Relaxed structures: InGa2AlO6

One point defect at a time was put into InGa2AlO6: Al vacancy; O interstitial; Al interstitial. The perfect cell has 40 atoms. Its lattice was held, and the atoms relaxed.

A neutral Al vacancy in InGa2AlO6 (R-3), 40-atom cell, spin-polarized, relaxed in r2SCAN:
{"group": "R-3", "cell": {"a": 10.324, "c": 13.639}, "sites": [["Al", "9d", 0, 0.5, 0.5], ["Ga", "6c", 0, 0, 0.3309], ["Ga", "18f", 0.0044, 0.4989, 0.7046], ["In", "3a", 0, 0, 0], ["In", "9e", 0, 0.5, 0], ["O", "18f", 0.0048, 0.1607, 0.5869], ["O", "18f", 0.0061, 0.6523, 0.5792], ["O", "18f", 0.0217, 0.1913, 0.9229], ["O", "18f", 0.0289, 0.8452, 0.7373]]}

A neutral Al vacancy in InGa2AlO6 (R-3), 40-atom cell, spin-polarized, relaxed in PBEsol:
{"group": "R-3", "cell": {"a": 10.34, "c": 13.673}, "sites": [["Al", "9d", 0, 0.5, 0.5], ["Ga", "6c", 0, 0, 0.3319], ["Ga", "18f", 0.0037, 0.4992, 0.7043], ["In", "3a", 0, 0, 0], ["In", "9e", 0, 0.5, 0], ["O", "18f", 0.0034, 0.1605, 0.5869], ["O", "18f", 0.0063, 0.6529, 0.5786], ["O", "18f", 0.022, 0.1914, 0.9231], ["O", "18f", 0.0292, 0.8451, 0.7378]]}

A neutral O interstitial in InGa2AlO6 (R-3), 40-atom cell, relaxed in r2SCAN:
41
Lattice="0 5.9606 4.5465 -5.162 -2.9803 4.5465 5.162 -2.9803 4.5465" pbc="T T T"
Ga 0.216 -0.172 2.643
O -1.349 0.94 2.802
O -0.863 -1.652 3.233
O 1.845 -0.219 3.456
O -0.581 1.955 3.54
In 2.375 1.517 4.519
In -2.417 1.402 4.733
In 0.096 -2.86 4.829
Ga -2.696 -1.537 5.192
O 3.217 -3.323 5.459
O 3.765 0.027 5.575
O -1.831 -3.143 5.657
Ga 2.797 -1.509 5.721
O -1.5 -0.214 5.695
O -1.747 3.092 5.738
O 0.772 1.351 5.819
O 0.921 4.538 5.821
O -4.439 -1.628 5.893
O 1.007 -1.423 5.963
Ga 0.014 2.919 6.459
Al 0.044 -0.059 6.745
Al -2.639 4.32 6.83
Al -2.465 -4.484 6.905
Al -5.081 0.217 6.908
O 4.224 1.501 7.692
O 1.676 3.048 7.806
O -3.533 0.176 7.907
O -0.655 1.44 7.917
O -0.972 -4.425 7.954
O -0.747 -1.249 8.057
O 1.579 -0.049 8.114
O -3.228 3.057 8.05
O 1.764 -3.387 8.21
Ga 2.551 1.495 8.479
Ga -0.06 -2.917 8.592
Ga -2.405 1.466 8.58
Ga 0.033 -0.057 9.521
O 0.783 -1.711 10.133
O -1.808 0.278 10.076
O 1.006 1.375 10.268
In 0.006 -0.096 13.371

A neutral O interstitial in InGa2AlO6 (R-3), 40-atom cell, relaxed in PBEsol:
41
Lattice="0 5.9695 4.5577 -5.1698 -2.9848 4.5577 5.1698 -2.9848 4.5577" pbc="T T T"
Ga 0.2 -0.164 2.679
O -1.371 0.94 2.701
O -0.874 -1.658 3.257
O 1.841 -0.223 3.494
O -0.62 1.93 3.511
In 2.383 1.534 4.537
In -2.412 1.397 4.707
In 0.105 -2.872 4.868
Ga -2.686 -1.542 5.208
O 3.201 -3.37 5.453
Ga 2.831 -1.5 5.51
O 3.772 0.083 5.594
O -1.817 -3.147 5.715
O -1.486 -0.209 5.693
O 0.768 1.363 5.824
O -1.764 3.083 5.757
O -4.433 -1.608 5.919
O 0.925 4.548 5.865
O 1.052 -1.42 5.957
Ga -0.007 2.918 6.497
Al 0.069 -0.067 6.749
Al -2.652 4.337 6.843
Al -2.491 -4.492 6.915
Al -5.081 0.198 6.913
O 4.259 1.51 7.701
O 1.675 3.052 7.831
O -3.541 0.174 7.937
O -0.644 1.451 7.937
O -1.068 -4.457 8.114
O -0.739 -1.247 8.063
O 1.569 -0.031 8.148
O -3.217 3.075 8.109
O 1.76 -3.388 8.23
Ga 2.579 1.494 8.471
Ga -0.053 -2.912 8.636
Ga -2.393 1.463 8.59
Ga 0.045 -0.059 9.551
O -1.81 0.285 10.103
O 0.806 -1.715 10.156
O 0.951 1.371 10.369
In 0.028 -0.123 13.434

A neutral Al interstitial in InGa2AlO6 (R-3), 40-atom cell, relaxed in r2SCAN:
{"group": "R3", "cell": {"a": 10.324, "c": 13.639}, "sites": [["Al", "3a", 0, 0, 0.4872], ["Al", "3a", 0, 0, 0.6716], ["Al", "9b", 0.0118, 0.5099, 0.4956], ["Ga", "3a", 0, 0, 0.2888], ["Ga", "3a", 0, 0, 0.8544], ["Ga", "9b", 0.1664, 0.337, 0.0312], ["Ga", "9b", 0.1713, 0.3458, 0.6231], ["In", "3a", 0, 0, 0.1068], ["In", "9b", 0.169, 0.8303, 0.329], ["O", "9b", 0.0049, 0.6554, 0.5774], ["O", "9b", 0.0086, 0.8553, 0.7512], ["O", "9b", 0.0135, 0.149, 0.583], ["O", "9b", 0.0163, 0.1712, 0.9119], ["O", "9b", 0.0336, 0.34, 0.7388], ["O", "9b", 0.1408, 0.6892, 0.7387], ["O", "9b", 0.145, 0.1442, 0.405], ["O", "9b", 0.1481, 0.4476, 0.9225]]}

A neutral Al interstitial in InGa2AlO6 (R-3), 40-atom cell, relaxed in PBEsol:
{"group": "R3", "cell": {"a": 10.34, "c": 13.673}, "sites": [["Al", "3a", 0, 0, 0.4876], ["Al", "3a", 0, 0, 0.6724], ["Al", "9b", 0.0111, 0.5093, 0.4951], ["Ga", "3a", 0, 0, 0.2898], ["Ga", "3a", 0, 0, 0.8556], ["Ga", "9b", 0.1668, 0.3368, 0.0302], ["Ga", "9b", 0.1713, 0.3453, 0.6229], ["In", "3a", 0, 0, 0.1074], ["In", "9b", 0.169, 0.8302, 0.3293], ["O", "9b", 0.004, 0.6542, 0.5775], ["O", "9b", 0.0086, 0.855, 0.7519], ["O", "9b", 0.0132, 0.1488, 0.5831], ["O", "9b", 0.0174, 0.1729, 0.9123], ["O", "9b", 0.0328, 0.3399, 0.7387], ["O", "9b", 0.1413, 0.6899, 0.738], ["O", "9b", 0.145, 0.1443, 0.4051], ["O", "9b", 0.1501, 0.4508, 0.922]]}
